Relaxed structures: Al5PtNi2

In Al5PtNi2, every Ni atom was replaced by Co or Pd. Each began in the structure of Al5PtNi2, and the atoms and the lattice relaxed within its symmetry.

Al5PtNi2 (I4/mmm), relaxed in r2SCAN (our DFT code):
{"group": "I4/mmm", "cell": {"a": 3.842, "c": 14.366}, "sites": [["Al", "2a", 0, 0, 0], ["Al", "8g", 0, 0.5, 0.1395], ["Ni", "4e", 0, 0, 0.244], ["Pt", "2b", 0, 0, 0.5]]}

Al5PtNi2 (I4/mmm), relaxed in rev-vdW-DF2 (VASP):
{"group": "I4/mmm", "cell": {"a": 3.862, "c": 14.435}, "sites": [["Al", "2a", 0, 0, 0], ["Al", "8g", 0, 0.5, 0.1396], ["Ni", "4e", 0, 0, 0.2437], ["Pt", "2b", 0, 0, 0.5]]}

Al5PtNi2 (I4/mmm), relaxed in optPBE-vdW (VASP):
{"group": "I4/mmm", "cell": {"a": 3.881, "c": 14.579}, "sites": [["Al", "2a", 0, 0, 0], ["Al", "8g", 0, 0.5, 0.1394], ["Ni", "4e", 0, 0, 0.2433], ["Pt", "2b", 0, 0, 0.5]]}

Al5PtNi2 (I4/mmm), relaxed in HISS (our DFT code):
{"group": "I4/mmm", "cell": {"a": 3.839, "c": 14.25}, "sites": [["Al", "2a", 0, 0, 0], ["Al", "8g", 0, 0.5, 0.14], ["Ni", "4e", 0, 0, 0.2427], ["Pt", "2b", 0, 0, 0.5]]}

Al5PtCo2 (I4/mmm), relaxed in PBEsol (our DFT code):
{"group": "I4/mmm", "cell": {"a": 3.909, "c": 13.679}, "sites": [["Al", "2a", 0, 0, 0], ["Al", "8g", 0, 0.5, 0.1435], ["Co", "4e", 0, 0, 0.2461], ["Pt", "2b", 0, 0, 0.5]]}

Al5PtCo2 (I4/mmm), relaxed in rev-vdW-DF2 (VASP):
{"group": "I4/mmm", "cell": {"a": 3.917, "c": 13.84}, "sites": [["Al", "2a", 0, 0, 0], ["Al", "8g", 0, 0.5, 0.1436], ["Co", "4e", 0, 0, 0.2459], ["Pt", "2b", 0, 0, 0.5]]}

Al5PtCo2 (I4/mmm), relaxed in optPBE-vdW (VASP):
{"group": "I4/mmm", "cell": {"a": 3.93, "c": 14.031}, "sites": [["Al", "2a", 0, 0, 0], ["Al", "8g", 0, 0.5, 0.1438], ["Co", "4e", 0, 0, 0.2457], ["Pt", "2b", 0, 0, 0.5]]}

Al5PtCo2 (I4/mmm), relaxed in HSE06 (our DFT code):
{"group": "I4/mmm", "cell": {"a": 3.852, "c": 14.114}, "sites": [["Al", "2a", 0, 0, 0], ["Al", "8g", 0, 0.5, 0.145], ["Co", "4e", 0, 0, 0.2464], ["Pt", "2b", 0, 0, 0.5]]}

Al5PtPd2 (I4/mmm), relaxed in PBEsol (our DFT code):
{"group": "I4/mmm", "cell": {"a": 3.94, "c": 14.902}, "sites": [["Al", "2a", 0, 0, 0], ["Al", "8g", 0, 0.5, 0.1294], ["Pd", "4e", 0, 0, 0.2384], ["Pt", "2b", 0, 0, 0.5]]}

Al5PtPd2 (I4/mmm), relaxed in rev-vdW-DF2 (VASP):
{"group": "I4/mmm", "cell": {"a": 3.959, "c": 15.023}, "sites": [["Al", "2a", 0, 0, 0], ["Al", "8g", 0, 0.5, 0.129], ["Pd", "4e", 0, 0, 0.2368], ["Pt", "2b", 0, 0, 0.5]]}

Al5PtPd2 (I4/mmm), relaxed in optPBE-vdW (VASP):
{"group": "I4/mmm", "cell": {"a": 3.981, "c": 15.196}, "sites": [["Al", "2a", 0, 0, 0], ["Al", "8g", 0, 0.5, 0.1284], ["Pd", "4e", 0, 0, 0.2345], ["Pt", "2b", 0, 0, 0.5]]}

Al5PtPd2 (I4/mmm), relaxed in HSE06 (our DFT code):
{"group": "I4/mmm", "cell": {"a": 3.953, "c": 14.901}, "sites": [["Al", "2a", 0, 0, 0], ["Al", "8g", 0, 0.5, 0.129], ["Pd", "4e", 0, 0, 0.2361], ["Pt", "2b", 0, 0, 0.5]]}

Al5PtPd2 (I4/mmm), relaxed in HISS (our DFT code):
{"group": "I4/mmm", "cell": {"a": 3.979, "c": 14.564}, "sites": [["Al", "2a", 0, 0, 0], ["Al", "8g", 0, 0.5, 0.1287], ["Pd", "4e", 0, 0, 0.2381], ["Pt", "2b", 0, 0, 0.5]]}

Al5PtPd2 (I4/mmm), held on the lattice of Al5PtNi2, relaxed in r2SCAN (our DFT code):
{"group": "I4/mmm", "cell": {"a": 3.842, "c": 14.367}, "sites": [["Al", "2a", 0, 0, 0], ["Al", "8g", 0, 0.5, 0.1286], ["Pd", "4e", 0, 0, 0.2417], ["Pt", "2b", 0, 0, 0.5]]}

Al5PtPd2 (I4/mmm), held on the lattice of Al5PtNi2, relaxed in PBEsol (our DFT code):
{"group": "I4/mmm", "cell": {"a": 3.839, "c": 14.377}, "sites": [["Al", "2a", 0, 0, 0], ["Al", "8g", 0, 0.5, 0.1289], ["Pd", "4e", 0, 0, 0.2418], ["Pt", "2b", 0, 0, 0.5]]}

Al5PtPd2 (I4/mmm), held on the lattice of Al5PtNi2, relaxed in rev-vdW-DF2 (VASP):
{"group": "I4/mmm", "cell": {"a": 3.862, "c": 14.436}, "sites": [["Al", "2a", 0, 0, 0], ["Al", "8g", 0, 0.5, 0.1287], ["Pd", "4e", 0, 0, 0.2413], ["Pt", "2b", 0, 0, 0.5]]}

Al5PtPd2 (I4/mmm), held on the lattice of Al5PtNi2, relaxed in optPBE-vdW (VASP):
{"group": "I4/mmm", "cell": {"a": 3.882, "c": 14.577}, "sites": [["Al", "2a", 0, 0, 0], ["Al", "8g", 0, 0.5, 0.1284], ["Pd", "4e", 0, 0, 0.2401], ["Pt", "2b", 0, 0, 0.5]]}

Al5PtPd2 (I4/mmm), held on the lattice of Al5PtNi2, relaxed in HSE06 (our DFT code):
{"group": "I4/mmm", "cell": {"a": 3.848, "c": 14.343}, "sites": [["Al", "2a", 0, 0, 0], ["Al", "8g", 0, 0.5, 0.1285], ["Pd", "4e", 0, 0, 0.2407], ["Pt", "2b", 0, 0, 0.5]]}
